Relaxed structures: ZrTiSi2

Hydrostatic pressure was applied to ZrTiSi2. The atoms and the lattice relaxed at each pressure.

ZrTiSi2 (Pmmm), unstable to distortion according to a learned potential, relaxed in optB88-vdW (CP2K):
{"group": "Pmmm", "cell": {"a": 3.79, "b": 3.853, "c": 4.576}, "sites": [["Si", "1f", 0.5, 0.5, 0], ["Si", "1g", 0, 0.5, 0.5], ["Ti", "1a", 0, 0, 0], ["Zr", "1d", 0.5, 0, 0.5]]}

ZrTiSi2 (Pmmm), at 4 GPa, relaxed in r2SCAN (VASP):
{"group": "Pmmm", "cell": {"a": 3.773, "b": 3.86, "c": 4.318}, "sites": [["Si", "1f", 0.5, 0.5, 0], ["Si", "1g", 0, 0.5, 0.5], ["Ti", "1a", 0, 0, 0], ["Zr", "1d", 0.5, 0, 0.5]]}

ZrTiSi2 (Pmmm), at 4 GPa, relaxed in optB88-vdW (CP2K):
{"group": "Pmmm", "cell": {"a": 3.765, "b": 3.852, "c": 4.443}, "sites": [["Si", "1f", 0.5, 0.5, 0], ["Si", "1g", 0, 0.5, 0.5], ["Ti", "1a", 0, 0, 0], ["Zr", "1d", 0.5, 0, 0.5]]}

ZrTiSi2 (Pmmm), at 8 GPa, relaxed in r2SCAN (VASP):
{"group": "Pmmm", "cell": {"a": 3.749, "b": 3.842, "c": 4.248}, "sites": [["Si", "1f", 0.5, 0.5, 0], ["Si", "1g", 0, 0.5, 0.5], ["Ti", "1a", 0, 0, 0], ["Zr", "1d", 0.5, 0, 0.5]]}

ZrTiSi2 (Pmmm), at 8 GPa, relaxed in optB88-vdW (CP2K):
{"group": "Pmmm", "cell": {"a": 3.744, "b": 3.839, "c": 4.35}, "sites": [["Si", "1f", 0.5, 0.5, 0], ["Si", "1g", 0, 0.5, 0.5], ["Ti", "1a", 0, 0, 0], ["Zr", "1d", 0.5, 0, 0.5]]}

ZrTiSi2 (Pmmm), at 12 GPa, relaxed in r2SCAN (VASP):
{"group": "Pmmm", "cell": {"a": 3.723, "b": 3.827, "c": 4.191}, "sites": [["Si", "1f", 0.5, 0.5, 0], ["Si", "1g", 0, 0.5, 0.5], ["Ti", "1a", 0, 0, 0], ["Zr", "1d", 0.5, 0, 0.5]]}

ZrTiSi2 (Pmmm), at 12 GPa, relaxed in PBEsol (VASP):
{"group": "Pmmm", "cell": {"a": 3.691, "b": 3.811, "c": 4.155}, "sites": [["Si", "1f", 0.5, 0.5, 0], ["Si", "1g", 0, 0.5, 0.5], ["Ti", "1a", 0, 0, 0], ["Zr", "1d", 0.5, 0, 0.5]]}

ZrTiSi2 (Pmmm), at 12 GPa, relaxed in optB88-vdW (CP2K):
{"group": "Pmmm", "cell": {"a": 3.723, "b": 3.824, "c": 4.276}, "sites": [["Si", "1f", 0.5, 0.5, 0], ["Si", "1g", 0, 0.5, 0.5], ["Ti", "1a", 0, 0, 0], ["Zr", "1d", 0.5, 0, 0.5]]}

ZrTiSi2 (Pmmm), at 16 GPa, relaxed in r2SCAN (VASP):
{"group": "Pmmm", "cell": {"a": 3.697, "b": 3.811, "c": 4.144}, "sites": [["Si", "1f", 0.5, 0.5, 0], ["Si", "1g", 0, 0.5, 0.5], ["Ti", "1a", 0, 0, 0], ["Zr", "1d", 0.5, 0, 0.5]]}

ZrTiSi2 (Pmmm), at 16 GPa, relaxed in PBEsol (VASP):
{"group": "Pmmm", "cell": {"a": 3.668, "b": 3.796, "c": 4.11}, "sites": [["Si", "1f", 0.5, 0.5, 0], ["Si", "1g", 0, 0.5, 0.5], ["Ti", "1a", 0, 0, 0], ["Zr", "1d", 0.5, 0, 0.5]]}

ZrTiSi2 (Pmmm), at 16 GPa, relaxed in optB88-vdW (CP2K):
{"group": "Pmmm", "cell": {"a": 3.703, "b": 3.81, "c": 4.213}, "sites": [["Si", "1f", 0.5, 0.5, 0], ["Si", "1g", 0, 0.5, 0.5], ["Ti", "1a", 0, 0, 0], ["Zr", "1d", 0.5, 0, 0.5]]}
